Relaxed structures: C12H12S4

Hydrostatic pressure was applied to C12H12S4. The atoms and the lattice relaxed at each pressure.

C12H12S4 (P21/c), relaxed in r2SCAN+D3(BJ)-ATM:
{"group": "P2_1/c", "cell": {"a": 6.318, "b": 14.095, "c": 12.817, "beta": 94.41}, "sites": [["C", "4e", 0.0162, 0.1232, 0.2998], ["C", "4e", 0.0288, 0.1249, 0.4859], ["C", "4e", 0.1283, 0.6248, 0.1073], ["C", "4e", 0.2304, 0.1227, 0.4608], ["C", "4e", 0.2513, 0.1204, 0.3457], ["C", "4e", 0.2533, 0.1261, 0.662], ["C", "4e", 0.2957, 0.6279, 0.4665], ["C", "4e", 0.3204, 0.1264, 0.7648], ["C", "4e", 0.3252, 0.1239, 0.0812], ["C", "4e", 0.3452, 0.1248, 0.966], ["C", "4e", 0.4394, 0.6253, 0.3733], ["C", "4e", 0.4533, 0.6263, 0.5595], ["H", "4e", 0.0126, 0.686, 0.2488], ["H", "4e", 0.0193, 0.5614, 0.2495], ["H", "4e", 0.1879, 0.567, 0.4655], ["H", "4e", 0.1971, 0.6918, 0.465], ["H", "4e", 0.2299, 0.6878, 0.1094], ["H", "4e", 0.2332, 0.563, 0.1074], ["H", "4e", 0.2365, 0.1855, 0.106], ["H", "4e", 0.2411, 0.0609, 0.106], ["H", "4e", 0.3327, 0.0561, 0.3226], ["H", "4e", 0.3426, 0.1809, 0.3202], ["H", "4e", 0.4047, 0.5626, 0.3253], ["H", "4e", 0.4089, 0.6872, 0.3235], ["S", "4e", 0.0179, 0.6276, 0.8822], ["S", "4e", 0.1443, 0.1248, 0.8655], ["S", "4e", 0.4077, 0.6284, 0.6916], ["S", "4e", 0.4302, 0.1227, 0.5619]]}

C12H12S4 (P21/c), at 0.5 GPa, relaxed in r2SCAN+D3(BJ):
{"group": "P2_1/c", "cell": {"a": 6.197, "b": 13.787, "c": 12.737, "beta": 93.98}, "sites": [["C", "4e", 0.0133, 0.124, 0.2975], ["C", "4e", 0.0246, 0.1254, 0.4846], ["C", "4e", 0.1346, 0.626, 0.1089], ["C", "4e", 0.2302, 0.1227, 0.4589], ["C", "4e", 0.2519, 0.1256, 0.661], ["C", "4e", 0.2523, 0.1206, 0.3432], ["C", "4e", 0.2915, 0.628, 0.4664], ["C", "4e", 0.3194, 0.1257, 0.7644], ["C", "4e", 0.3221, 0.1243, 0.0823], ["C", "4e", 0.3432, 0.1249, 0.9665], ["C", "4e", 0.4385, 0.6269, 0.3724], ["C", "4e", 0.4512, 0.6262, 0.5596], ["H", "4e", 0.0151, 0.6882, 0.2513], ["H", "4e", 0.023, 0.5609, 0.2521], ["H", "4e", 0.1828, 0.5654, 0.4649], ["H", "4e", 0.1897, 0.6929, 0.4656], ["H", "4e", 0.23, 0.1868, 0.1072], ["H", "4e", 0.2368, 0.6908, 0.1108], ["H", "4e", 0.2377, 0.0595, 0.1075], ["H", "4e", 0.2427, 0.5633, 0.109], ["H", "4e", 0.3345, 0.0546, 0.3197], ["H", "4e", 0.3464, 0.1822, 0.3175], ["H", "4e", 0.4027, 0.564, 0.3226], ["H", "4e", 0.4086, 0.6912, 0.324], ["S", "4e", 0.0238, 0.6273, 0.8827], ["S", "4e", 0.1393, 0.1242, 0.8658], ["S", "4e", 0.404, 0.6275, 0.6925], ["S", "4e", 0.4329, 0.1217, 0.5602]]}

C12H12S4 (P21/c), at 0.5 GPa, relaxed in rVV10:
{"group": "P2_1/c", "cell": {"a": 6.201, "b": 13.786, "c": 12.831, "beta": 93.86}, "sites": [["C", "4e", 0.012, 0.1252, 0.296], ["C", "4e", 0.0213, 0.1261, 0.483], ["C", "4e", 0.138, 0.6278, 0.1106], ["C", "4e", 0.2283, 0.1225, 0.4576], ["C", "4e", 0.2489, 0.1251, 0.6601], ["C", "4e", 0.252, 0.1204, 0.3421], ["C", "4e", 0.2929, 0.6289, 0.4676], ["C", "4e", 0.3159, 0.125, 0.7631], ["C", "4e", 0.3183, 0.1244, 0.0811], ["C", "4e", 0.34, 0.1252, 0.9655], ["C", "4e", 0.4412, 0.6287, 0.3737], ["C", "4e", 0.4535, 0.6272, 0.5606], ["H", "4e", 0.0149, 0.6901, 0.2526], ["H", "4e", 0.0253, 0.562, 0.254], ["H", "4e", 0.1844, 0.5655, 0.4657], ["H", "4e", 0.1894, 0.6939, 0.467], ["H", "4e", 0.2235, 0.1866, 0.1064], ["H", "4e", 0.2358, 0.0584, 0.1062], ["H", "4e", 0.2399, 0.6934, 0.1128], ["H", "4e", 0.2479, 0.5651, 0.1111], ["H", "4e", 0.3334, 0.0536, 0.3185], ["H", "4e", 0.3484, 0.182, 0.3167], ["H", "4e", 0.404, 0.5663, 0.3227], ["H", "4e", 0.4124, 0.6945, 0.3267], ["S", "4e", 0.0292, 0.6281, 0.8841], ["S", "4e", 0.1344, 0.1226, 0.865], ["S", "4e", 0.4052, 0.6271, 0.6937], ["S", "4e", 0.4319, 0.1195, 0.559]]}

C12H12S4 (P21/c), at 0.5 GPa, relaxed in r2SCAN+D3(BJ)-ATM:
{"group": "P2_1/c", "cell": {"a": 6.228, "b": 13.849, "c": 12.76, "beta": 94.14}, "sites": [["C", "4e", 0.0141, 0.1236, 0.2982], ["C", "4e", 0.026, 0.1251, 0.485], ["C", "4e", 0.1328, 0.6257, 0.1084], ["C", "4e", 0.2306, 0.1226, 0.4595], ["C", "4e", 0.2522, 0.1204, 0.344], ["C", "4e", 0.2526, 0.1257, 0.6613], ["C", "4e", 0.2922, 0.6278, 0.4664], ["C", "4e", 0.3199, 0.1258, 0.7645], ["C", "4e", 0.3233, 0.1242, 0.082], ["C", "4e", 0.3439, 0.1248, 0.9664], ["C", "4e", 0.4383, 0.6264, 0.3727], ["C", "4e", 0.4517, 0.6263, 0.5595], ["H", "4e", 0.0146, 0.6876, 0.2505], ["H", "4e", 0.0219, 0.5608, 0.2513], ["H", "4e", 0.1837, 0.5656, 0.465], ["H", "4e", 0.1912, 0.6925, 0.4654], ["H", "4e", 0.2321, 0.1866, 0.1069], ["H", "4e", 0.235, 0.69, 0.1104], ["H", "4e", 0.239, 0.0598, 0.1071], ["H", "4e", 0.24, 0.5631, 0.1085], ["H", "4e", 0.3343, 0.0548, 0.3206], ["H", "4e", 0.3454, 0.1818, 0.3183], ["H", "4e", 0.4027, 0.5634, 0.3234], ["H", "4e", 0.4082, 0.6902, 0.3239], ["S", "4e", 0.022, 0.6273, 0.8825], ["S", "4e", 0.1409, 0.1244, 0.8657], ["S", "4e", 0.4049, 0.6277, 0.6922], ["S", "4e", 0.4326, 0.1219, 0.5608]]}

C12H12S4 (P21/c), at 1 GPa, relaxed in r2SCAN+D3(BJ):
{"group": "P2_1/c", "cell": {"a": 6.132, "b": 13.612, "c": 12.696, "beta": 93.77}, "sites": [["C", "4e", 0.013, 0.1243, 0.2961], ["C", "4e", 0.0236, 0.1253, 0.4837], ["C", "4e", 0.1368, 0.6263, 0.1099], ["C", "4e", 0.2314, 0.1227, 0.4579], ["C", "4e", 0.2523, 0.1255, 0.6604], ["C", "4e", 0.2542, 0.1207, 0.3418], ["C", "4e", 0.2879, 0.628, 0.4665], ["C", "4e", 0.3198, 0.1256, 0.764], ["C", "4e", 0.3215, 0.1241, 0.0827], ["C", "4e", 0.3435, 0.125, 0.9666], ["C", "4e", 0.4369, 0.6273, 0.3721], ["C", "4e", 0.4488, 0.6264, 0.5598], ["H", "4e", 0.0153, 0.6894, 0.2527], ["H", "4e", 0.0236, 0.5604, 0.2536], ["H", "4e", 0.1787, 0.5644, 0.465], ["H", "4e", 0.1847, 0.6936, 0.4659], ["H", "4e", 0.2277, 0.1871, 0.1079], ["H", "4e", 0.237, 0.0583, 0.1081], ["H", "4e", 0.2396, 0.6921, 0.1117], ["H", "4e", 0.2465, 0.563, 0.1101], ["H", "4e", 0.337, 0.0539, 0.3181], ["H", "4e", 0.3497, 0.183, 0.3161], ["H", "4e", 0.4005, 0.564, 0.3216], ["H", "4e", 0.4071, 0.6928, 0.3241], ["S", "4e", 0.0258, 0.6273, 0.8832], ["S", "4e", 0.1377, 0.1241, 0.866], ["S", "4e", 0.4011, 0.6274, 0.6931], ["S", "4e", 0.4355, 0.1213, 0.5592]]}

C12H12S4 (P21/c), at 1 GPa, relaxed in rVV10:
{"group": "P2_1/c", "cell": {"a": 6.142, "b": 13.642, "c": 12.791, "beta": 93.69}, "sites": [["C", "4e", 0.0123, 0.1251, 0.2945], ["C", "4e", 0.021, 0.126, 0.4819], ["C", "4e", 0.1391, 0.6277, 0.1118], ["C", "4e", 0.2298, 0.1224, 0.4564], ["C", "4e", 0.2499, 0.1249, 0.6593], ["C", "4e", 0.254, 0.1205, 0.3407], ["C", "4e", 0.2891, 0.6285, 0.4679], ["C", "4e", 0.3175, 0.1248, 0.7626], ["C", "4e", 0.3189, 0.1242, 0.0814], ["C", "4e", 0.3409, 0.1255, 0.9654], ["C", "4e", 0.4387, 0.6288, 0.3735], ["C", "4e", 0.4508, 0.6271, 0.561], ["H", "4e", 0.0145, 0.6907, 0.2542], ["H", "4e", 0.0251, 0.5613, 0.2556], ["H", "4e", 0.1802, 0.5642, 0.4659], ["H", "4e", 0.184, 0.6938, 0.4673], ["H", "4e", 0.2222, 0.1867, 0.1067], ["H", "4e", 0.2362, 0.0573, 0.1067], ["H", "4e", 0.2416, 0.694, 0.114], ["H", "4e", 0.2503, 0.5645, 0.1124], ["H", "4e", 0.3362, 0.0531, 0.3168], ["H", "4e", 0.3517, 0.1827, 0.3151], ["H", "4e", 0.4009, 0.5663, 0.3217], ["H", "4e", 0.4103, 0.6956, 0.3269], ["S", "4e", 0.0302, 0.6279, 0.8848], ["S", "4e", 0.1339, 0.1224, 0.8648], ["S", "4e", 0.4012, 0.6268, 0.6944], ["S", "4e", 0.4347, 0.1191, 0.5579]]}

C12H12S4 (P21/c), at 1 GPa, relaxed in r2SCAN+D3(BJ)-ATM:
{"group": "P2_1/c", "cell": {"a": 6.156, "b": 13.666, "c": 12.707, "beta": 93.82}, "sites": [["C", "4e", 0.0142, 0.1238, 0.2967], ["C", "4e", 0.025, 0.1252, 0.4842], ["C", "4e", 0.1349, 0.6258, 0.1093], ["C", "4e", 0.232, 0.1226, 0.4583], ["C", "4e", 0.2532, 0.1256, 0.6607], ["C", "4e", 0.2545, 0.1204, 0.3424], ["C", "4e", 0.2885, 0.6281, 0.4665], ["C", "4e", 0.3207, 0.1257, 0.7642], ["C", "4e", 0.3226, 0.124, 0.0827], ["C", "4e", 0.3439, 0.1247, 0.9667], ["C", "4e", 0.4367, 0.6268, 0.3722], ["C", "4e", 0.4493, 0.6262, 0.5597], ["H", "4e", 0.0143, 0.6886, 0.2521], ["H", "4e", 0.0222, 0.5602, 0.253], ["H", "4e", 0.1793, 0.5649, 0.4651], ["H", "4e", 0.1858, 0.6934, 0.4656], ["H", "4e", 0.2295, 0.1869, 0.1079], ["H", "4e", 0.2377, 0.0585, 0.1078], ["H", "4e", 0.2377, 0.6911, 0.1111], ["H", "4e", 0.2439, 0.5626, 0.1095], ["H", "4e", 0.3373, 0.0539, 0.3187], ["H", "4e", 0.3494, 0.1825, 0.3167], ["H", "4e", 0.4007, 0.5634, 0.3222], ["H", "4e", 0.4067, 0.6917, 0.3237], ["S", "4e", 0.024, 0.6273, 0.8828], ["S", "4e", 0.1392, 0.1242, 0.8659], ["S", "4e", 0.4012, 0.6276, 0.6929], ["S", "4e", 0.4355, 0.1217, 0.5597]]}
